Relaxed structures: InAs

In InAs, one In atom in 18 was replaced by Al, Si or Hg. All runs used one cell of 36 atoms, in which the atoms and the lattice relaxed.

Al substituting for In in InAs (P63mc), 1 in 18, relaxed in r2SCAN:
{"group": "R3m", "cell": {"a": 12.876, "c": 21.153}, "sites": [["Al", "3a", 0, 0, 0.8889], ["As", "3a", 0, 0, 0.0068], ["As", "3a", 0, 0, 0.3473], ["As", "3a", 0, 0, 0.68], ["As", "9b", 0.2106, 0.1053, 0.85], ["As", "9b", 0.2214, 0.1107, 0.1793], ["As", "9b", 0.2219, 0.4439, 0.1807], ["As", "18c", 0.0011, 0.3338, 0.3476], ["In", "3a", 0, 0, 0.2226], ["In", "3a", 0, 0, 0.5552], ["In", "9b", 0.2202, 0.1101, 0.0539], ["In", "9b", 0.2202, 0.1101, 0.7243], ["In", "9b", 0.2221, 0.4442, 0.0558], ["In", "18c", 0.0005, 0.3319, 0.889]]}

Al substituting for In in InAs (P63mc), 1 in 18, relaxed in PBEsol:
{"group": "R3m", "cell": {"a": 12.838, "c": 21.118}, "sites": [["Al", "3a", 0, 0, 0.8888], ["As", "3a", 0, 0, 0.0069], ["As", "3a", 0, 0, 0.3473], ["As", "3a", 0, 0, 0.6799], ["As", "9b", 0.2112, 0.1056, 0.8498], ["As", "9b", 0.2214, 0.1107, 0.1792], ["As", "9b", 0.2219, 0.4439, 0.1806], ["As", "18c", 0.0012, 0.3338, 0.3475], ["In", "3a", 0, 0, 0.2228], ["In", "3a", 0, 0, 0.5553], ["In", "9b", 0.2202, 0.1101, 0.054], ["In", "9b", 0.2203, 0.1101, 0.7245], ["In", "9b", 0.2221, 0.4441, 0.0559], ["In", "18c", 0.0005, 0.332, 0.8891]]}

Si substituting for In in InAs (P63mc), 1 in 18, relaxed in r2SCAN:
{"group": "R3m", "cell": {"a": 12.933, "c": 21.053}, "sites": [["As", "3a", 0, 0, 0.003], ["As", "3a", 0, 0, 0.3476], ["As", "3a", 0, 0, 0.6801], ["As", "9b", 0.2059, 0.103, 0.852], ["As", "9b", 0.2201, 0.1101, 0.1782], ["As", "9b", 0.2221, 0.4441, 0.1817], ["As", "18c", 0.0006, 0.3355, 0.0149], ["In", "3a", 0, 0, 0.2225], ["In", "3a", 0, 0, 0.5549], ["In", "9b", 0.2187, 0.1094, 0.7243], ["In", "9b", 0.2216, 0.1108, 0.3897], ["In", "9b", 0.222, 0.111, 0.0516], ["In", "18c", 0.0025, 0.3334, 0.889], ["Si", "3a", 0, 0, 0.8878]]}

Si substituting for In in InAs (P63mc), 1 in 18, relaxed in PBEsol:
{"group": "R3m", "cell": {"a": 12.888, "c": 20.953}, "sites": [["As", "3a", 0, 0, 0.0033], ["As", "3a", 0, 0, 0.3477], ["As", "3a", 0, 0, 0.68], ["As", "9b", 0.2061, 0.1031, 0.8521], ["As", "9b", 0.22, 0.11, 0.178], ["As", "9b", 0.222, 0.444, 0.1818], ["As", "18c", 0.0006, 0.3357, 0.015], ["In", "3a", 0, 0, 0.2225], ["In", "3a", 0, 0, 0.5547], ["In", "9b", 0.2186, 0.1093, 0.7244], ["In", "9b", 0.2216, 0.1108, 0.3898], ["In", "9b", 0.222, 0.111, 0.0513], ["In", "18c", 0.0027, 0.3335, 0.889], ["Si", "3a", 0, 0, 0.8878]]}

Hg substituting for In in InAs (P63mc), 1 in 18, relaxed in r2SCAN:
{"group": "R3m", "cell": {"a": 12.919, "c": 21.247}, "sites": [["As", "3a", 0, 0, 0.0145], ["As", "3a", 0, 0, 0.3471], ["As", "3a", 0, 0, 0.6805], ["As", "9b", 0.2208, 0.1104, 0.8467], ["As", "9b", 0.2217, 0.4435, 0.848], ["As", "9b", 0.2221, 0.4443, 0.1802], ["As", "18c", 0.0008, 0.3336, 0.6801], ["Hg", "3a", 0, 0, 0.8909], ["In", "3a", 0, 0, 0.2223], ["In", "3a", 0, 0, 0.5556], ["In", "9b", 0.2208, 0.1104, 0.0566], ["In", "9b", 0.2218, 0.4437, 0.3895], ["In", "9b", 0.2219, 0.4439, 0.0553], ["In", "18c", 0.0023, 0.3339, 0.5553]]}

Hg substituting for In in InAs (P63mc), 1 in 18, relaxed in PBEsol:
{"group": "R3m", "cell": {"a": 12.872, "c": 21.214}, "sites": [["As", "3a", 0, 0, 0.0134], ["As", "3a", 0, 0, 0.3471], ["As", "3a", 0, 0, 0.6805], ["As", "9b", 0.2199, 0.11, 0.8467], ["As", "9b", 0.2217, 0.4435, 0.8479], ["As", "9b", 0.2222, 0.1111, 0.5135], ["As", "18c", 0.001, 0.3338, 0.6801], ["Hg", "3a", 0, 0, 0.8906], ["In", "3a", 0, 0, 0.2225], ["In", "3a", 0, 0, 0.5558], ["In", "9b", 0.2206, 0.1103, 0.0567], ["In", "9b", 0.2218, 0.4436, 0.3896], ["In", "9b", 0.222, 0.444, 0.0554], ["In", "18c", 0.0022, 0.334, 0.5554]]}
